Relaxed structures: W2MoGeSi5

In W2MoGeSi5, every Mo atom was replaced by Ti or Nb. Each began in the structure of W2MoGeSi5, and the atoms and the lattice relaxed within its symmetry.

W2MoGeSi5 (I4mm), relaxed in rSCAN (VASP):
{"group": "I4mm", "cell": {"a": 3.227, "c": 23.619}, "sites": [["Ge", "2a", 0, 0, 0.221], ["Mo", "2a", 0, 0, 0.6643], ["Si", "2a", 0, 0, 0.11], ["Si", "2a", 0, 0, 0.4454], ["Si", "2a", 0, 0, 0.5543], ["Si", "2a", 0, 0, 0.7811], ["Si", "2a", 0, 0, 0.8894], ["W", "2a", 0, 0, 0.335], ["W", "2a", 0, 0, 0.9994]]}

W2MoGeSi5 (I4mm), relaxed in PBE (SIESTA):
{"group": "I4mm", "cell": {"a": 3.25, "c": 23.908}, "sites": [["Ge", "2a", 0, 0, 0.2211], ["Mo", "2a", 0, 0, 0.664], ["Si", "2a", 0, 0, 0.1098], ["Si", "2a", 0, 0, 0.4452], ["Si", "2a", 0, 0, 0.5547], ["Si", "2a", 0, 0, 0.7808], ["Si", "2a", 0, 0, 0.8898], ["W", "2a", 0, 0, 0.3351], ["W", "2a", 0, 0, 0.9995]]}

W2TiGeSi5 (I4mm), relaxed in PBE (SIESTA):
{"group": "I4mm", "cell": {"a": 3.24, "c": 24.377}, "sites": [["Ge", "2a", 0, 0, 0.2234], ["Si", "2a", 0, 0, 0.1069], ["Si", "2a", 0, 0, 0.4448], ["Si", "2a", 0, 0, 0.5539], ["Si", "2a", 0, 0, 0.7817], ["Si", "2a", 0, 0, 0.89], ["Ti", "2a", 0, 0, 0.6644], ["W", "2a", 0, 0, 0.3367], ["W", "2a", 0, 0, 0.9981]]}

W2NbGeSi5 (I4mm), relaxed in rSCAN (VASP):
{"group": "I4mm", "cell": {"a": 3.243, "c": 24.05}, "sites": [["Ge", "2a", 0, 0, 0.2239], ["Nb", "2a", 0, 0, 0.6646], ["Si", "2a", 0, 0, 0.1072], ["Si", "2a", 0, 0, 0.4448], ["Si", "2a", 0, 0, 0.5523], ["Si", "2a", 0, 0, 0.7829], ["Si", "2a", 0, 0, 0.8898], ["W", "2a", 0, 0, 0.3366], ["W", "2a", 0, 0, 0.9979]]}

W2NbGeSi5 (I4mm), relaxed in PBE (SIESTA):
{"group": "I4mm", "cell": {"a": 3.265, "c": 24.269}, "sites": [["Ge", "2a", 0, 0, 0.2233], ["Nb", "2a", 0, 0, 0.6644], ["Si", "2a", 0, 0, 0.1076], ["Si", "2a", 0, 0, 0.4447], ["Si", "2a", 0, 0, 0.5531], ["Si", "2a", 0, 0, 0.7821], ["Si", "2a", 0, 0, 0.89], ["W", "2a", 0, 0, 0.3366], ["W", "2a", 0, 0, 0.9981]]}
